Relaxed structures: In2AlAsSb2

Films of In2AlAsSb2 with (11-20) faces were cut to different thicknesses. Each has the bulk's composition, and bare surfaces. Indices refer to the conventional cell of the ordered crystal (P3m1). The in-plane lattice was held at the bulk's, and all atoms relaxed.

In2AlAsSb2 (P3m1), relaxed in PBE (GPAW):
{"group": "P3m1", "cell": {"a": 4.48, "c": 10.975}, "sites": [["Al", "1a", 0, 0, 0.3324], ["As", "1c", "2/3", "1/3", 0.9173], ["In", "1b", "1/3", "2/3", 0.9934], ["In", "1c", "2/3", "1/3", 0.6748], ["Sb", "1a", 0, 0, 0.5769], ["Sb", "1b", "1/3", "2/3", 0.2551]]}

The (11-20) surface of In2AlAsSb2 (P3m1), 4.5 Å film, relaxed in PBE (GPAW):
12
Lattice="10.9748 0 0 0 7.76 0 0 0 15.2466" pbc="T T F"
Sb 4.78 6.654 6.052
As 1.083 1.505 6.313
Sb 8.273 4.071 6.265
In 3.516 1.117 7.308
Al 7.134 6.284 7.28
In 10.881 3.65 7.355
In 3.516 4.997 7.938
In 10.881 7.53 7.892
Al 7.134 2.404 7.967
As 1.083 5.385 8.934
Sb 8.273 0.191 8.982
Sb 4.78 2.774 9.194

The (11-20) surface of In2AlAsSb2 (P3m1), 6.7 Å film, relaxed in PBE (GPAW):
18
Lattice="10.9748 0 0 0 7.76 0 0 0 17.4933" pbc="T T F"
Sb 4.624 6.368 6.107
As 0.88 1.287 6.328
Sb 8.153 3.891 6.301
In 3.47 1.088 6.847
In 10.918 3.69 6.987
Al 7.134 6.265 7.012
In 0.214 0.221 8.747
Sb 8.271 0.224 8.747
Sb 4.781 2.755 8.747
Al 7.494 2.872 8.747
As 1.095 5.382 8.747
In 3.817 5.448 8.747
In 10.918 3.69 10.507
Al 7.134 6.265 10.481
In 3.47 1.088 10.647
As 0.88 1.287 11.165
Sb 8.153 3.891 11.193
Sb 4.624 6.368 11.386

The (11-20) surface of In2AlAsSb2 (P3m1), 9.0 Å film, relaxed in PBE (GPAW):
24
Lattice="10.9748 0 0 0 7.76 0 0 0 19.7399" pbc="T T F"
Sb 4.652 6.405 6.006
As 0.881 1.294 6.336
Sb 8.142 3.878 6.301
In 3.447 1.03 6.952
Al 7.095 6.216 7.097
In 10.853 3.626 7.155
In 3.716 5.328 8.503
In 0.163 0.12 8.64
Al 7.408 2.75 8.643
Sb 8.246 0.148 8.829
Sb 4.72 2.693 8.833
As 1.039 5.314 8.84
As 1.039 1.434 10.9
Sb 8.246 4.028 10.911
Sb 4.72 6.573 10.906
In 0.163 4 11.1
Al 7.408 6.63 11.097
In 3.716 1.448 11.237
Al 7.095 2.336 12.643
In 10.853 7.506 12.585
In 3.447 4.91 12.788
As 0.881 5.174 13.404
Sb 8.142 7.758 13.439
Sb 4.652 2.525 13.734
